Crystal record: Ca2ScBiO6 (P21/c)

The starting structure is a calculated one from the Alexandria database (agm004952036).

How was it computed?
The geometry is from HSE06 (our DFT code, 420 eV cutoff) under symmetry constraints. Single-point runs followed with MS1 (VASP). Values from r2SCAN (our DFT code) and the machine-learned potential SevenNet-l3i5+D3(BJ) follow a separate relaxation.

Computing times, on virtual CPUs of a shared AMD EPYC server
Method | k-points | One run
HSE06 (our DFT code) | 5×4×3 | 73 s on 4 CPUs
HSE06 (VASP) | 3×3×2 | not given
r2SCAN (our DFT code) | 5×4×3 | 94 s on 1 CPU
MS1 (VASP) | 5×4×3 | not given
r2SCAN (our DFT code, second run) | 5×4×3 | 81 s on 1 CPU
SevenNet-l3i5+D3(BJ) | n/a | under 1 s on 1 CPU
One run is the wall time to compute the 20-atom cell from scratch, at fixed geometry with those k-points, plus any analysis of its bands, orbitals and charges, which differs between methods. Semilocal runs correct the energies, forces and stresses of HSE06 (VASP) for a coarse k-mesh, and a single run's time leaves them out.

Spin-orbit coupling is left out of the properties listed below, though the crystal holds Bi. MS1 is a meta-GGA “made simple”, with one fitted parameter. MS1 typically makes a semiconductor's gap 0.6 eV too narrow.

Where are the atoms?
Monoclinic, P21/c (No. 14), with a = 5.563 Å, b = 5.750 Å, c = 9.727 Å, β = 124.8°
O 4e (0.141, 0.957, 0.248), 4e (0.254, 0.298, 0.057), 4e (0.357, 0.800, 0.056)
Ca 4e (0.735, 0.053, 0.250)
Sc 2d (1/2, 0, 1/2)
Bi 2a (0, 0, 0)

Ca has 8 O at 2.33 to 2.86 Å; Sc has 6 O at 2.10 to 2.11 Å; Bi has 6 O at 2.08 to 2.09 Å.

What is known of its stability?
At 0 K, PBEsol in our DFT code finds no imaginary vibration at the zone centre.

What does the calculation predict?
Band gap (eV): HSE06 gives 3.92, r2SCAN gives 2.69, MS1 gives 2.77
Formation energy (eV/atom): HSE06 gives −2.500, r2SCAN gives −2.687, SevenNet-l3i5+D3(BJ) gives −2.567
Volume per atom (Å³): HSE06 gives 12.78, r2SCAN gives 12.85, SevenNet-l3i5+D3(BJ) gives 13.00
Bulk modulus (GPa): SevenNet-l3i5+D3(BJ) gives 139
Harmonic-mean electron mass (m_e): r2SCAN gives 0.731, MS1 gives 0.718
Harmonic-mean hole mass (m_e): MS1 gives 1.84
Shear modulus (GPa): SevenNet-l3i5+D3(BJ) gives 71

In HSE06 the gap is indirect; the conduction edge is mainly O p, Bi s and Sc d.